Monoclinic TaWSSe3 from first principles

The starting structure is that of WSe2 (P6_3/mmc), with 1/4 of the Se replaced by S and 1/2 of the W replaced by Ta in one ordered arrangement.

How was it computed?
PBE+D3(BJ): plane-wave DFT (VASP), gave the structure

Computing times, on virtual CPUs of a shared server
Method | k-points | One run
PBE+D3(BJ) (VASP) | 6×10×3 | 3 min on 4 CPUs
r2SCAN+rVV10 (VASP) | 6×10×3 | 7.7 min on 6 CPUs
One run is the wall time to compute the 12-atom cell from scratch, at fixed geometry with those k-points, plus any analysis of its bands, orbitals and charges, which differs between methods.

The density of states is a broadened average over interpolated bands, and can be 20% or more from the value at the Fermi level itself. The formation energy's elemental references include the S8 molecule.

Where are the atoms?
The crystal is monoclinic (Pm). Its primitive cell in extended XYZ format, in Å:
12
Lattice="5.752 0 0.0025 0 3.3201 0 0.0055 0 12.5759" pbc="T T T"
S 0.955 0 4.672
S 4.799 0 11.023
Se 1.932 1.66 11.177
Se 1.931 1.66 7.766
Se 0.953 0 1.475
Se 3.825 1.66 4.837
Se 4.806 0 7.723
Se 3.83 1.66 1.511
Ta 0.938 0 9.472
Ta 3.877 1.66 9.473
W 1.89 1.66 3.168
W 4.81 0 3.174

What does the calculation predict?
Property | PBE+D3(BJ)
Formation energy (eV/atom) | −0.759
Density of states within 0.4 eV of E_F (states/eV per atom) | 0.36